Relaxed structures: Cd3ZnS4

In Cd3ZnS4, every S atom was replaced by O, Se or Te. Each began in the structure of Cd3ZnS4, and the atoms and the lattice relaxed within its symmetry.

Cd3ZnO4 (R3m), relaxed in r2SCAN:
{"group": "R3m", "cell": {"a": 3.466, "c": 34.814}, "sites": [["Cd", "3a", 0, 0, 0.503], ["Cd", "3a", 0, 0, 0.7491], ["Cd", "3a", 0, 0, 0.9951], ["O", "3a", 0, 0, 0.1941], ["O", "3a", 0, 0, 0.4405], ["O", "3a", 0, 0, 0.6866], ["O", "3a", 0, 0, 0.932], ["Zn", "3a", 0, 0, 0.2496]]}

Cd3ZnO4 (R3m), relaxed in PBEsol:
{"group": "R3m", "cell": {"a": 3.455, "c": 34.687}, "sites": [["Cd", "3a", 0, 0, 0.5029], ["Cd", "3a", 0, 0, 0.7491], ["Cd", "3a", 0, 0, 0.9951], ["O", "3a", 0, 0, 0.194], ["O", "3a", 0, 0, 0.4405], ["O", "3a", 0, 0, 0.6866], ["O", "3a", 0, 0, 0.932], ["Zn", "3a", 0, 0, 0.2498]]}
